Relaxed structures: NiO

In NiO, one Ni atom in 14 was replaced by Fe, Cu or Sb. All runs used one cell of 28 atoms, in which the atoms and the lattice relaxed.

NiO (R-3m), spin-polarized, relaxed in PBE (VASP):
{"group": "R-3m", "cell": {"a": 2.97, "c": 7.229}, "sites": [["Ni", "3a", 0, 0, 0], ["O", "3b", 0, 0, 0.5]]}

Fe substituting for Ni in NiO (R-3m), 1 in 14, spin-polarized, relaxed in PBE (VASP):
{"group": "R-3", "cell": {"a": 7.866, "c": 14.525}, "sites": [["Fe", "3a", 0, 0, 0], ["Ni", "3b", 0, 0, 0.5], ["Ni", "18f", 0.0471, 0.8096, 0.6667], ["Ni", "18f", 0.0483, 0.8094, 0.1672], ["O", "6c", 0, 0, 0.2501], ["O", "18f", 0.0472, 0.8095, 0.4166], ["O", "18f", 0.0478, 0.8091, 0.9162]]}

Cu substituting for Ni in NiO (R-3m), 1 in 14, spin-polarized, relaxed in PBE (VASP):
{"group": "R-3", "cell": {"a": 7.86, "c": 14.487}, "sites": [["Cu", "3a", 0, 0, 0], ["Ni", "3b", 0, 0, 0.5], ["Ni", "18f", 0.0474, 0.8093, 0.6668], ["Ni", "18f", 0.0487, 0.8107, 0.1662], ["O", "6c", 0, 0, 0.2498], ["O", "18f", 0.0468, 0.8094, 0.4164], ["O", "18f", 0.0481, 0.8043, 0.9145]]}

Sb substituting for Ni in NiO (R-3m), 1 in 14, spin-polarized, relaxed in PBE (VASP):
{"group": "R-3", "cell": {"a": 7.992, "c": 14.698}, "sites": [["Ni", "3b", 0, 0, 0.5], ["Ni", "18f", 0.0402, 0.8107, 0.6676], ["Ni", "18f", 0.0568, 0.8143, 0.1675], ["O", "6c", 0, 0, 0.2487], ["O", "18f", 0.0412, 0.8077, 0.4155], ["O", "18f", 0.0487, 0.7941, 0.9125], ["Sb", "3a", 0, 0, 0]]}
